Computed properties of Pb4Zn3Se7 (R3m)

This crystal was derived from Pb4Zn3Te7 (R3m; itself made from PbTe by substitution) by replacing Te by Se.

How was it computed?
The geometry is from PBEsol (VASP, 450 eV cutoff) under symmetry constraints. Values from the machine-learned potential PET-OMat-S follow a separate relaxation.

Computing times, on virtual CPUs of a shared Intel Xeon server
Method | k-points | One run
PBEsol (VASP) | 10×10×10 | 4.3 min on 16 CPUs
r2SCAN (VASP) | 10×10×10 | 11 min on 16 CPUs
rMS-RPBEl (VASP) | 10×10×10 | 15 min on 16 CPUs
PET-OMat-S | n/a | under 1 s on 1 CPU
One run is the wall time to compute the 14-atom cell from scratch, at fixed geometry with those k-points, plus any analysis of its bands, orbitals and charges, which differs between methods.

A machine-learned potential finds that this structure, once disturbed, distorts and gains at least 108 meV per atom. The density of states is a broadened average over interpolated bands, and can be 20% or more from the value at the Fermi level itself.

What does the calculation predict?
Property | PBEsol | PET-OMat-S
Formation energy (eV/atom) | −0.440 | −0.466
Volume per atom (Å³) | 23.74 | 27.25
Density of states within 0.4 eV of E_F (states/eV per atom) | 0.09 | n/a

It has no band gap in PBEsol.

What is known of its stability?
At 0 K, PET-OMat-S finds it unstable, with imaginary vibration at the zone centre (down to 42i cm⁻¹).

Where are the atoms?
The crystal is trigonal (R3m). Its primitive cell in POSCAR format:
Pb4Zn3Se7
1.0
2.0157 3.4912 0
-2.0157 3.4912 0
0 -2.3275 23.6135
Zn Se Pb
3 7 4
Direct
0.4946 0.4946 0.4839
0.7869 0.7869 0.3607
0.3608 0.3608 0.0824
0.0085 0.0085 0.0255
0.2878 0.2878 0.8634
0.5677 0.5677 0.7031
0.8472 0.8472 0.5416
0.1411 0.1411 0.4233
0.4349 0.4349 0.3046
0.7137 0.7137 0.141
0.6476 0.6476 0.9427
0.9275 0.9275 0.7826
0.2075 0.2075 0.6224
0.0743 0.0743 0.2228